Relaxed structures: HfTiO4

In HfTiO4, every Ti atom was replaced by V, Zr or Sn. Each began in the structure of HfTiO4, and the atoms and the lattice relaxed within its symmetry.

HfVO4 (P21), spin-polarized, relaxed in PBEsol (Quantum ESPRESSO):
{"group": "P2_1", "cell": {"a": 4.813, "b": 4.888, "c": 5.04, "beta": 90.69}, "sites": [["Hf", "2a", 0.2614, 0.7425, 0.4632], ["O", "2a", 0.0381, 0.877, 0.1235], ["O", "2a", 0.1023, 0.3532, 0.3687], ["O", "2a", 0.4436, 0.0003, 0.778], ["O", "2a", 0.471, 0.4979, 0.7502], ["V", "2a", 0.2804, 0.2552, 0.0326]]}

HfZrO4 (P21), held on the lattice of HfTiO4, relaxed in PBEsol (Quantum ESPRESSO):
{"group": "P2_1", "cell": {"a": 4.837, "b": 4.935, "c": 5.085, "beta": 90.08}, "sites": [["Hf", "2a", 0.2719, 0.7511, 0.4653], ["O", "2a", 0.091, 0.3601, 0.3872], ["O", "2a", 0.0951, 0.8552, 0.1126], ["O", "2a", 0.4471, 0.003, 0.7524], ["O", "2a", 0.4482, 0.503, 0.7442], ["Zr", "2a", 0.2708, 0.2536, 0.0341]]}
